CdHg2BeSe4 (Cm)

CdHg2BeSe4 was derived from Hg3ZnTe4 (R3m; itself made from HgTe by substitution) by replacing Zn by Be, then replacing Te by Se, then replacing 33.3% of the Hg by Cd in an ordered pattern.

Method
The geometry is from r2SCAN (VASP, 450 eV cutoff) under symmetry constraints. Single-point runs followed with the hybrid HSE06 (VASP).

Computing times, on virtual CPUs of a shared AMD EPYC server
Method | k-points | One run
r2SCAN (VASP) | 6×4×6 | not given
r2SCAN (GPAW) | 6×4×6 | 37 min on 8 CPUs
HSE06 (VASP) | 3×2×3 | not given
SCAN0 (VASP) | 3×2×3 | not given
One run is the wall time to compute the 16-atom cell from scratch, at fixed geometry with those k-points, plus any analysis of its bands, orbitals and charges, which differs between methods.

A machine-learned potential finds that this structure, once disturbed, distorts and gains at least 27 meV per atom. Spin-orbit coupling is left out of the properties listed below, though the crystal holds Hg.

Structure
The crystal is monoclinic (Cm). Its primitive cell in fractional coordinates:
a, b, c = 4.171, 7.211, 14.158 Å; α, β, γ = 94.82°, 81.53°, 90°
Be 0.6265 0.1208 0.747
Be 0.1264 0.6291 0.7471
Se 0.1038 0.9649 0.7923
Se 0.6056 0.466 0.7888
Se 0.7047 0.0988 0.5905
Se 0.2048 0.5984 0.5904
Se 0.8383 0.7206 0.3233
Se 0.3359 0.2223 0.3283
Se 0.4712 0.8427 0.0576
Se 0.9707 0.3422 0.0585
Cd 0.0089 0.9965 0.9822
Cd 0.2418 0.2525 0.5163
Hg 0.5117 0.4944 0.9766
Hg 0.745 0.7515 0.51
Hg 0.3774 0.8783 0.2452
Hg 0.8771 0.3711 0.2458

Properties
Band gap (eV): r2SCAN gives 0.24, HSE06 gives 0.75
Volume per atom (Å³): r2SCAN gives 26.23

The r2SCAN gap is so narrow that the bands may be crossed or inverted. In GPAW, r2SCAN gives a band gap of 0.32 eV. SCAN0 typically makes a semiconductor's gap 0.7 eV too wide. The hybrid SCAN0 in the program VASP disagrees on the band gap, giving 1.39 eV.

Stability
At 0 K, the machine-learned potential MACE-MPA-0 finds a vibration that is very soft or unstable.